Relaxed structures: Ir2Co3Ag

In Ir2Co3Ag, a fraction x of the Ag atoms was replaced by Rh. Every composition used one cell of 12 atoms with 2 of these sites, and the atoms and the lattice relaxed.

Ir2Co3Ag (Pmm2), spin-polarized, relaxed in PBEsol (VASP):
{"group": "Pmm2", "cell": {"a": 2.652, "b": 3.641, "c": 7.943}, "sites": [["Ag", "1a", 0, 0, 0.3267], ["Co", "1a", 0, 0, 0.002], ["Co", "1d", 0.5, 0.5, 0.1492], ["Co", "1d", 0.5, 0.5, 0.5119], ["Ir", "1a", 0, 0, 0.6689], ["Ir", "1d", 0.5, 0.5, 0.8413]]}

Ir2Co3Rh (Pmm2), spin-polarized, relaxed in PBEsol (VASP):
{"group": "Pmm2", "cell": {"a": 2.629, "b": 3.611, "c": 7.737}, "sites": [["Co", "1a", 0, 0, 0.0079], ["Co", "1d", 0.5, 0.5, 0.164], ["Co", "1d", 0.5, 0.5, 0.4953], ["Ir", "1a", 0, 0, 0.6624], ["Ir", "1d", 0.5, 0.5, 0.8431], ["Rh", "1a", 0, 0, 0.3273]]}
